Relaxed structures: SnGe

One point defect at a time was put into SnGe: Ge vacancy (site 2 of 3); Ge vacancy (site 3 of 3); Sn vacancy (site 2 of 3). The perfect cell has 24 atoms. Its lattice was held, and the atoms relaxed.

SnGe (P-1), relaxed in r2SCAN:
{"group": "P-1", "cell": {"a": 4.337, "b": 7.515, "c": 11.388, "alpha": 108.73, "beta": 100.98, "gamma": 90.0}, "sites": [["Ge", "2i", 0.3168, 0.7923, 0.6339], ["Ge", "2i", 0.3592, 0.5256, 0.7182], ["Ge", "2i", 0.4771, 0.6306, 0.9543], ["Sn", "2i", 0.0186, 0.8382, 0.0371], ["Sn", "2i", 0.1513, 0.9928, 0.3024], ["Sn", "2i", 0.1911, 0.6724, 0.3824]]}

SnGe (P-1), relaxed in PBEsol:
{"group": "P-1", "cell": {"a": 4.33, "b": 7.498, "c": 11.35, "alpha": 108.76, "beta": 101.0, "gamma": 90.0}, "sites": [["Ge", "2i", 0.317, 0.7926, 0.6346], ["Ge", "2i", 0.3594, 0.5255, 0.7186], ["Ge", "2i", 0.4774, 0.631, 0.9548], ["Sn", "2i", 0.0188, 0.8386, 0.0376], ["Sn", "2i", 0.1519, 0.9922, 0.3034], ["Sn", "2i", 0.1913, 0.6716, 0.3829]]}

A neutral Ge vacancy (site 2 of 3) in SnGe (P-1), 24-atom cell, relaxed in r2SCAN:
23
Lattice="2.5386 -4.3369 -7.0734 2.5386 4.3369 -7.0734 8.7077 -2.1684 7.0106" pbc="T T T"
Sn 4.876 -0.079 -12.752
Ge 3.894 -2.196 -9.343
Sn 3.627 1.801 -9.265
Sn 7.595 -0.072 -9.135
Ge 6.241 -2.274 -8.379
Sn 2.174 -0.081 -6.054
Ge 6.255 -2.28 -5.864
Ge 6.211 2.066 -5.919
Ge 10.019 -0.125 -5.735
Sn 4.929 -0.109 -5.064
Sn 5.05 -4.441 -4.891
Sn 8.751 -2.243 -4.755
Sn 4.959 -0.157 -2.17
Sn 8.558 2.111 -2.137
Sn 9.062 -2.178 -1.791
Ge 3.614 -2.309 -1.307
Ge 7.547 -4.34 -1.119
Ge 7.477 -0.096 -1.107
Ge 7.472 -0.056 1.384
Sn 6.159 -2.274 2.11
Ge 9.799 -4.406 2.163
Ge 9.834 -0.105 2.233
Sn 8.74 -2.179 5.62

A neutral Ge vacancy (site 2 of 3) in SnGe (P-1), 24-atom cell, relaxed in PBEsol:
23
Lattice="2.5325 -4.33 -7.0579 2.5325 4.33 -7.0579 8.6755 -2.165 6.9913" pbc="T T T"
Sn 4.819 -0.08 -12.8
Ge 3.799 -1.994 -9.267
Sn 3.53 1.551 -9.196
Sn 7.583 -0.067 -9.112
Ge 6.186 -2.244 -8.365
Ge 6.234 -2.272 -5.853
Ge 6.187 2.073 -5.902
Ge 10.012 -0.121 -5.728
Sn 4.911 -0.102 -5.044
Sn 4.997 -4.427 -4.889
Sn 8.725 -2.237 -4.749
Sn 4.899 -0.147 -2.158
Sn 8.584 2.091 -2.108
Sn 9.082 -2.153 -1.788
Ge 3.555 -2.318 -1.307
Ge 7.559 -4.326 -1.132
Ge 7.432 -0.101 -1.108
Sn 10.854 -2.237 0.907
Ge 7.474 -0.055 1.384
Sn 6.146 -2.268 2.115
Ge 9.792 -4.383 2.188
Ge 9.83 -0.113 2.251
Sn 8.832 -2.216 5.513

A neutral Ge vacancy (site 3 of 3) in SnGe (P-1), 24-atom cell, relaxed in r2SCAN:
23
Lattice="2.5386 -4.3369 -7.0734 2.5386 4.3369 -7.0734 8.7077 -2.1684 7.0106" pbc="T T T"
Sn 5.149 0.067 -12.726
Ge 3.893 -2.175 -9.396
Ge 3.878 2.168 -9.369
Sn 7.602 0.009 -9.175
Ge 6.223 -2.172 -8.556
Ge 6.276 2.189 -5.951
Ge 10.005 -0.126 -5.706
Sn 2.456 -0.026 -5.661
Sn 8.302 -2.229 -5.058
Sn 5.418 -4.116 -4.958
Sn 5.242 -0.081 -4.931
Sn 8.606 -2.191 -2.206
Sn 8.615 2.16 -2.225
Sn 5.051 -0.028 -2.071
Sn 11.342 -2.178 -1.479
Ge 3.665 -2.186 -1.357
Ge 7.525 -4.359 -1.102
Ge 7.536 -0.011 -1.118
Ge 7.523 0.089 1.357
Sn 6.253 -2.178 2.01
Ge 9.868 -4.376 2.225
Ge 9.946 0.062 2.192
Sn 8.799 -2.165 5.606

A neutral Ge vacancy (site 3 of 3) in SnGe (P-1), 24-atom cell, relaxed in PBEsol:
23
Lattice="2.5325 -4.33 -7.0579 2.5325 4.33 -7.0579 8.6755 -2.165 6.9913" pbc="T T T"
Sn 5.145 0.058 -12.685
Ge 3.936 -2.174 -9.299
Ge 3.883 2.164 -9.339
Sn 7.514 -0.049 -9.227
Ge 6.189 -2.161 -8.169
Ge 6.19 2.169 -5.961
Ge 9.972 -0.104 -5.723
Sn 2.502 -0.04 -5.623
Sn 8.26 -2.205 -5.072
Sn 5.362 -0.282 -5.051
Sn 5.459 -4.009 -5.048
Sn 8.563 -2.167 -2.207
Sn 4.978 0.049 -2.157
Sn 8.564 2.162 -2.229
Sn 11.3 -2.178 -1.471
Ge 3.7 -2.168 -1.388
Ge 7.445 -4.332 -1.142
Ge 7.454 -0.002 -1.13
Ge 7.523 0.093 1.361
Sn 6.187 -2.157 1.981
Ge 9.826 -4.368 2.217
Ge 9.952 0.045 2.239
Sn 8.752 -2.159 5.592

A neutral Sn vacancy (site 2 of 3) in SnGe (P-1), 24-atom cell, relaxed in r2SCAN:
23
Lattice="2.5386 -4.3369 -7.0734 2.5386 4.3369 -7.0734 8.7077 -2.1684 7.0106" pbc="T T T"
Sn 5.006 0.003 -12.743
Ge 3.785 -2.06 -9.326
Ge 3.792 2.032 -9.323
Sn 7.633 0.006 -9.101
Ge 6.145 -2.119 -8.41
Ge 6.253 2.172 -5.962
Ge 6.332 -2.164 -5.913
Sn 2.437 -0.011 -5.899
Ge 10.254 0.056 -5.707
Sn 8.915 -2.17 -5.161
Sn 5.176 -4.331 -4.864
Sn 5.118 -0.001 -4.94
Sn 8.744 2.16 -2.209
Sn 4.954 0.012 -2.087
Sn 10.743 -2.192 -1.766
Ge 3.617 -2.205 -1.361
Ge 7.582 -4.415 -1.077
Ge 7.438 0.155 -1.075
Ge 7.701 -0.069 1.352
Sn 6.204 -2.18 2.033
Ge 10.025 -4.297 2.277
Ge 10.027 -0.048 2.264
Sn 8.912 -2.185 5.608

A neutral Sn vacancy (site 2 of 3) in SnGe (P-1), 24-atom cell, relaxed in PBEsol:
23
Lattice="2.5325 -4.33 -7.0579 2.5325 4.33 -7.0579 8.6755 -2.165 6.9913" pbc="T T T"
Sn 4.983 -0.001 -12.714
Ge 3.774 -2.071 -9.292
Ge 3.716 1.961 -9.274
Sn 7.721 0.05 -9.065
Ge 6.158 -2.065 -8.395
Ge 6.235 2.179 -5.959
Ge 6.304 -2.166 -5.906
Sn 2.427 -0.05 -5.863
Ge 10.231 0.048 -5.765
Sn 8.904 -2.194 -5.266
Sn 5.116 0.005 -4.926
Sn 5.154 -4.327 -4.841
Sn 8.668 2.212 -2.165
Sn 4.891 0.011 -2.079
Sn 10.599 -2.285 -1.733
Ge 3.577 -2.235 -1.371
Ge 7.773 -4.115 -1.19
Ge 7.369 0.186 -1.043
Ge 7.682 -0.132 1.372
Sn 6.175 -2.232 2.064
Ge 9.959 -4.316 2.301
Ge 10.009 -0.064 2.267
Sn 8.864 -2.212 5.589
